Cubic Cs2MnH6 from first principles

Cs2MnH6 was built from Cs2CrF6 (Fm-3m) by replacing Cr by Mn, then replacing F by H.

Method
PBEsol: plane-wave DFT (Quantum ESPRESSO), gave the structure
HSE06: hybrid DFT (VASP), at the PBEsol geometry
r2SCAN: meta-GGA DFT (GPAW), at the PBEsol geometry

Computing times, on virtual CPUs of a shared server
Method | k-points | One run
PBEsol (Quantum ESPRESSO) | 5×5×5 | 3 min on 2 CPUs
r2SCAN (GPAW) | 5×5×5 | not given
HSE06 (VASP) | 3×3×3 | not given
One run is the wall time to compute the 9-atom cell from scratch, at fixed geometry with those k-points, plus any analysis of its bands, orbitals and charges, which differs between methods.

The HSE06 k-mesh misses a band edge, which was reached by a step of 0.24 eV along the PBEsol bands. The formation energy's elemental references include antiferromagnetic fcc Mn. Bulk Cs2MnH6 was computed with parallel spins. At its relaxed geometry under PBEsol, one antiparallel start ends within 15 meV per magnetic atom, so the true order is left open.

Structure
The crystal is cubic (Fm-3m). Its primitive cell in extended XYZ format, in Å:
9
Lattice="0 4.4127 4.4127 4.4127 0 4.4127 4.4127 4.4127 0" pbc="T T T"
H 4.413 7.178 4.413
H 4.413 4.413 1.648
H 4.413 4.413 7.178
H 4.413 1.648 4.413
H 7.178 4.413 4.413
H 1.648 4.413 4.413
Mn 0 0 0
Cs 6.619 6.619 6.619
Cs 2.206 2.206 2.206

Properties
Property | PBEsol | HSE06 | r2SCAN
Band gap (eV) | 2.34 | 4.30 | 3.48
Formation energy (eV/atom) | −0.138 | n/a | n/a
Spin moment per atom (μB) | 0.33 | 0.33 | 0.33
Volume per atom (Å³) | 19.09 | n/a | n/a
Harmonic-mean electron mass (m_e) | 2.802 | n/a | n/a

In PBEsol the conduction edge is mainly Mn d. Local-orbital PBE in the program CP2K disagrees on the volume per atom, giving 21.19 Å³.

Stability
At 0 K, local-orbital PBE in the program CP2K finds no imaginary vibration at the zone centre.